Relaxed structures: Ti3Co5

In Ti3Co5, one Ti atom in 12 (8-fold site) was replaced by Mo or Hf. All runs used one cell of 32 atoms, in which the atoms and the lattice relaxed.

Mo substituting for Ti (8-fold site) in Ti3Co5 (Cmmm), 1 in 12, spin-polarized, relaxed in PBEsol:
{"group": "Fmmm", "cell": {"a": 7.69, "b": 12.885, "c": 15.234}, "sites": [["Co", "8h", 0, 0.2497, 0.5], ["Co", "8i", 0, 0, 0.2501], ["Co", "16k", 0.25, 0.1416, 0.25], ["Co", "16m", 0, 0.1234, 0.1249], ["Co", "16m", 0, 0.1255, 0.3754], ["Co", "16o", 0.2495, 0.108, 0.5], ["Mo", "4a", 0, 0, 0], ["Ti", "4b", 0, 0, 0.5], ["Ti", "8c", 0, 0.25, 0.25], ["Ti", "16j", 0.25, 0.25, 0.1049], ["Ti", "16n", 0.2481, 0, 0.354]]}

Hf substituting for Ti (8-fold site) in Ti3Co5 (Cmmm), 1 in 12, spin-polarized, relaxed in PBEsol:
{"group": "Fmmm", "cell": {"a": 7.757, "b": 12.853, "c": 15.305}, "sites": [["Co", "8h", 0, 0.2476, 0], ["Co", "8i", 0, 0, 0.2494], ["Co", "16k", 0.25, 0.1414, 0.25], ["Co", "16m", 0, 0.1257, 0.3749], ["Co", "16m", 0, 0.1281, 0.128], ["Co", "16o", 0.2398, 0.1117, 0.5], ["Hf", "4a", 0, 0, 0], ["Ti", "4b", 0, 0, 0.5], ["Ti", "8c", 0, 0.25, 0.25], ["Ti", "16j", 0.25, 0.25, 0.1057], ["Ti", "16n", 0.2459, 0, 0.3536]]}
